Monoclinic ZrSi5N8 from first principles

This crystal was derived from GeSi5N8 (Pm; itself made from Si3N4 by substitution) by replacing Ge by Zr.

We optimised the atoms and lattice with plane-wave PBE, keeping the symmetry. We then ran the hybrid HSE06 on the result. For comparison we relaxed it with the machine-learned potential PET-OMat-S.

Computing times, on virtual CPUs of a shared Intel Xeon (Granite Rapids) server
Method | k-points | One run
PBE | 4×9×4 | 96 s on 1 CPU
r2SCAN | 4×9×4 | 60 s on 1 CPU
HSE06 | 2×5×2 | 2.2 min on 1 CPU
PET-OMat-S | n/a | under 1 s on 1 CPU
One run is the wall time to compute the 14-atom cell from scratch, at fixed geometry with those k-points, plus any analysis of its bands, orbitals and charges, which differs between methods.

A machine-learned potential finds that this structure, once disturbed, distorts and gains at least 14 meV per atom. In PBE, the valence edge lies off the points of symmetry and was only roughly located, which at times puts the hole mass 10% or more off.

Property | Method and value
Band gap (eV) | PBE gives 2.60, HSE06 gives 3.86
Formation energy (eV/atom) | PBE gives −0.990, PET-OMat-S gives −1.082
Volume per atom (Å³) | PBE gives 11.68, PET-OMat-S gives 11.68
Harmonic-mean electron mass (m_e) | PBE gives 1.086
Harmonic-mean hole mass (m_e) | PBE gives 1.23

In PBE the gap is indirect; the valence edge is mainly N p. The tight-binding model GFN1-xTB disagrees on the harmonic-mean hole mass, giving 2.11 m_e.

At 0 K, PET-OMat-S finds it unstable against strain.

Monoclinic, Pm (No. 6), with a = 7.831 Å, b = 3.005 Å, c = 7.881 Å, β = 118.1°
N 1a (0.664, 0, 0.329), 1b (0.300, 1/2, 0.646), 1a (0.293, 0, 0.324), 1b (0.337, 1/2, 0.027), 1b (0.971, 1/2, 0.309), 1a (0.030, 0, 0.711), 1b (0.708, 1/2, 0.645), 1a (0.699, 0, 0.006)
Si 1a (0.409, 0, 0.174), 1b (0.166, 1/2, 0.770), 1b (0.222, 1/2, 0.400), 1a (0.774, 0, 0.582), 1a (0.836, 0, 0.248)
Zr 1b (0.591, 1/2, 0.828)